Relaxed structures: MoGeO2

Superlattices of MoGeO2 and CrGeO2 were built with (0001) interfaces. Each has n planes of Mo and then n of Cr, and n was varied. Indices refer to the conventional cell of the ordered crystal (R-3m). Each stands free: its atoms and lattice relaxed, so the two kinds of layer share one in-plane lattice. The two pure crystals are given unstrained, in the same structure.

MoGeO2 (R-3m), relaxed in PBEsol (VASP):
{"group": "R-3m", "cell": {"a": 2.791, "c": 20.797}, "sites": [["Ge", "3a", 0, 0, 0], ["Mo", "3b", 0, 0, 0.5], ["O", "6c", 0, 0, 0.1024]]}

CrMoGe2O4 (R-3m), 1 + 1 superlattice, spin-polarized, relaxed in PBEsol (VASP):
{"group": "R-3m", "cell": {"a": 2.857, "c": 39.779}, "sites": [["Cr", "3b", 0, 0, 0.5], ["Ge", "6c", 0, 0, 0.2465], ["Mo", "3a", 0, 0, 0], ["O", "6c", 0, 0, 0.1929], ["O", "6c", 0, 0, 0.3005]]}

CrGeO2 (R-3m), spin-polarized, relaxed in PBEsol (VASP):
{"group": "R-3m", "cell": {"a": 2.935, "c": 18.839}, "sites": [["Cr", "3b", 0, 0, 0.5], ["Ge", "3a", 0, 0, 0], ["O", "6c", 0, 0, 0.1132]]}
